HfZrGe2O8 (Pmmm)

HfZrGe2O8 was modelled from HfZrTi2O8 (P2/m; itself made from ZrO2 by substitution) by replacing Ti by Ge.

Method
Structure relaxed by PBE in the program VASP. Relaxed separately: the machine-learned potential MACE-MPA-0.

Computing times, on virtual CPUs of a shared server
Method | k-points | One run
PBE (VASP) | 6×9×6 | 5.1 min on 2 CPUs
MACE-MPA-0 | n/a | under 1 s on 1 CPU
One run is the wall time to compute the 12-atom cell from scratch, at fixed geometry with those k-points, plus any analysis of its bands, orbitals and charges, which differs between methods.

An atom moved by 1.0 Å as the cell relaxed, so its bonds may not be those that it was built with. The cell's proportions changed by 55% as it relaxed.

Structure
The crystal is orthorhombic (Pmmm). Its primitive cell in JSON:
{"lattice_angstrom": [[6.6156, 0.0, 1.1245], [0.0, 3.0908, 0.0], [-1.1161, 0.0, 6.5666]], "species": ["O", "O", "O", "O", "O", "O", "O", "O", "Ge", "Ge", "Zr", "Hf"], "fractional": [[0.0, 0.5, 0.8186], [0.5, 0.5, 0.7082], [0.1973, 0.0, 0.5], [0.3086, 0.0, 0.0], [0.6914, 0.0, 0.0], [0.8027, 0.0, 0.5], [0.5, 0.5, 0.2918], [0.0, 0.5, 0.1814], [0.0, 0.0, 0.0], [0.5, 0.5, 0.0], [0.0, 0.5, 0.5], [0.5, 0.0, 0.5]]}

Stability
At 0 K, MACE-MPA-0 finds a vibration that is very soft or unstable.

Properties
Property | Method and value
Band gap (eV) | PBE gives 0.95
Formation energy (eV/atom) | PBE gives −2.444, MACE-MPA-0 gives −2.581
Volume per atom (Å³) | PBE gives 11.51, MACE-MPA-0 gives 11.53
Bulk modulus (GPa) | MACE-MPA-0 gives 189

In PBE the gap is direct; the valence edge is mainly O p; the conduction edge is mainly Ge s and O s.